Relaxed structures: CdO

Biaxial strain was applied to CdO in the (001) plane. Positive strain is tensile. The atoms and the rest of the lattice relaxed, so that the only stress is the imposed one.

CdO (Fm-3m), relaxed in rev-vdW-DF2 (Quantum ESPRESSO):
{"group": "Fm-3m", "cell": {"a": 4.723}, "sites": [["Cd", "4a", 0, 0, 0], ["O", "4b", 0, 0, 0.5]]}

CdO (Fm-3m), -1.6% biaxial strain in the (001) plane, relaxed in r2SCAN (our DFT code):
{"group": "I4/mmm", "cell": {"a": 3.274, "c": 4.786}, "sites": [["Cd", "2a", 0, 0, 0], ["O", "2b", 0, 0, 0.5]]}

CdO (Fm-3m), -1.6% biaxial strain in the (001) plane, relaxed in TM (VASP):
{"group": "I4/mmm", "cell": {"a": 3.287, "c": 4.795}, "sites": [["Cd", "2a", 0, 0, 0], ["O", "2b", 0, 0, 0.5]]}

CdO (Fm-3m), -1.6% biaxial strain in the (001) plane, relaxed in LAK (VASP):
{"group": "I4/mmm", "cell": {"a": 3.333, "c": 4.877}, "sites": [["Cd", "2a", 0, 0, 0], ["O", "2b", 0, 0, 0.5]]}

CdO (Fm-3m), -1.6% biaxial strain in the (001) plane, relaxed in HSE06 (our DFT code):
{"group": "I4/mmm", "cell": {"a": 3.274, "c": 4.792}, "sites": [["Cd", "2a", 0, 0, 0], ["O", "2b", 0, 0, 0.5]]}

CdO (Fm-3m), -1.6% biaxial strain in the (001) plane, relaxed in HISS (our DFT code):
{"group": "I4/mmm", "cell": {"a": 3.256, "c": 4.765}, "sites": [["Cd", "2a", 0, 0, 0], ["O", "2b", 0, 0, 0.5]]}

CdO (Fm-3m), -0.8% biaxial strain in the (001) plane, relaxed in r2SCAN (our DFT code):
{"group": "I4/mmm", "cell": {"a": 3.301, "c": 4.745}, "sites": [["Cd", "2a", 0, 0, 0], ["O", "2b", 0, 0, 0.5]]}

CdO (Fm-3m), -0.8% biaxial strain in the (001) plane, relaxed in TM (VASP):
{"group": "I4/mmm", "cell": {"a": 3.313, "c": 4.759}, "sites": [["Cd", "2a", 0, 0, 0], ["O", "2b", 0, 0, 0.5]]}

CdO (Fm-3m), -0.8% biaxial strain in the (001) plane, relaxed in LAK (VASP):
{"group": "I4/mmm", "cell": {"a": 3.36, "c": 4.831}, "sites": [["Cd", "2a", 0, 0, 0], ["O", "2b", 0, 0, 0.5]]}

CdO (Fm-3m), -0.8% biaxial strain in the (001) plane, relaxed in HSE06 (our DFT code):
{"group": "I4/mmm", "cell": {"a": 3.301, "c": 4.748}, "sites": [["Cd", "2a", 0, 0, 0], ["O", "2b", 0, 0, 0.5]]}

CdO (Fm-3m), -0.8% biaxial strain in the (001) plane, relaxed in HISS (our DFT code):
{"group": "I4/mmm", "cell": {"a": 3.282, "c": 4.721}, "sites": [["Cd", "2a", 0, 0, 0], ["O", "2b", 0, 0, 0.5]]}

CdO (Fm-3m), +0.8% biaxial strain in the (001) plane, relaxed in r2SCAN (our DFT code):
{"group": "I4/mmm", "cell": {"a": 3.354, "c": 4.668}, "sites": [["Cd", "2a", 0, 0, 0], ["O", "2b", 0, 0, 0.5]]}

CdO (Fm-3m), +0.8% biaxial strain in the (001) plane, relaxed in TM (VASP):
{"group": "I4/mmm", "cell": {"a": 3.367, "c": 4.69}, "sites": [["Cd", "2a", 0, 0, 0], ["O", "2b", 0, 0, 0.5]]}

CdO (Fm-3m), +0.8% biaxial strain in the (001) plane, relaxed in LAK (VASP):
{"group": "I4/mmm", "cell": {"a": 3.415, "c": 4.749}, "sites": [["Cd", "2a", 0, 0, 0], ["O", "2b", 0, 0, 0.5]]}

CdO (Fm-3m), +0.8% biaxial strain in the (001) plane, relaxed in HSE06 (our DFT code):
{"group": "I4/mmm", "cell": {"a": 3.354, "c": 4.666}, "sites": [["Cd", "2a", 0, 0, 0], ["O", "2b", 0, 0, 0.5]]}

CdO (Fm-3m), +0.8% biaxial strain in the (001) plane, relaxed in HISS (our DFT code):
{"group": "I4/mmm", "cell": {"a": 3.335, "c": 4.639}, "sites": [["Cd", "2a", 0, 0, 0], ["O", "2b", 0, 0, 0.5]]}

CdO (Fm-3m), +1.6% biaxial strain in the (001) plane, relaxed in r2SCAN (our DFT code):
{"group": "I4/mmm", "cell": {"a": 3.381, "c": 4.633}, "sites": [["Cd", "2a", 0, 0, 0], ["O", "2b", 0, 0, 0.5]]}

CdO (Fm-3m), +1.6% biaxial strain in the (001) plane, relaxed in rev-vdW-DF2 (Quantum ESPRESSO):
{"group": "I4/mmm", "cell": {"a": 3.393, "c": 4.649}, "sites": [["Cd", "2a", 0, 0, 0], ["O", "2b", 0, 0, 0.5]]}

CdO (Fm-3m), +1.6% biaxial strain in the (001) plane, relaxed in TM (VASP):
{"group": "I4/mmm", "cell": {"a": 3.394, "c": 4.659}, "sites": [["Cd", "2a", 0, 0, 0], ["O", "2b", 0, 0, 0.5]]}

CdO (Fm-3m), +1.6% biaxial strain in the (001) plane, relaxed in LAK (VASP):
{"group": "I4/mmm", "cell": {"a": 3.442, "c": 4.712}, "sites": [["Cd", "2a", 0, 0, 0], ["O", "2b", 0, 0, 0.5]]}

CdO (Fm-3m), +1.6% biaxial strain in the (001) plane, relaxed in HSE06 (our DFT code):
{"group": "I4/mmm", "cell": {"a": 3.381, "c": 4.629}, "sites": [["Cd", "2a", 0, 0, 0], ["O", "2b", 0, 0, 0.5]]}

CdO (Fm-3m), +1.6% biaxial strain in the (001) plane, relaxed in HISS (our DFT code):
{"group": "I4/mmm", "cell": {"a": 3.362, "c": 4.602}, "sites": [["Cd", "2a", 0, 0, 0], ["O", "2b", 0, 0, 0.5]]}

CdO (Fm-3m), +1.6% biaxial strain in the (001) plane, other dimensions held, relaxed in r2SCAN (our DFT code):
{"group": "I4/mmm", "cell": {"a": 3.381, "c": 4.706}, "sites": [["Cd", "2a", 0, 0, 0], ["O", "2b", 0, 0, 0.5]]}

CdO (Fm-3m), +1.6% biaxial strain in the (001) plane, other dimensions held, relaxed in TM (VASP):
{"group": "I4/mmm", "cell": {"a": 3.394, "c": 4.724}, "sites": [["Cd", "2a", 0, 0, 0], ["O", "2b", 0, 0, 0.5]]}

CdO (Fm-3m), +1.6% biaxial strain in the (001) plane, other dimensions held, relaxed in LAK (VASP):
{"group": "I4/mmm", "cell": {"a": 3.442, "c": 4.791}, "sites": [["Cd", "2a", 0, 0, 0], ["O", "2b", 0, 0, 0.5]]}

CdO (Fm-3m), +1.6% biaxial strain in the (001) plane, other dimensions held, relaxed in HSE06 (our DFT code):
{"group": "I4/mmm", "cell": {"a": 3.381, "c": 4.706}, "sites": [["Cd", "2a", 0, 0, 0], ["O", "2b", 0, 0, 0.5]]}

CdO (Fm-3m), +1.6% biaxial strain in the (001) plane, other dimensions held, relaxed in HISS (our DFT code):
{"group": "I4/mmm", "cell": {"a": 3.362, "c": 4.679}, "sites": [["Cd", "2a", 0, 0, 0], ["O", "2b", 0, 0, 0.5]]}
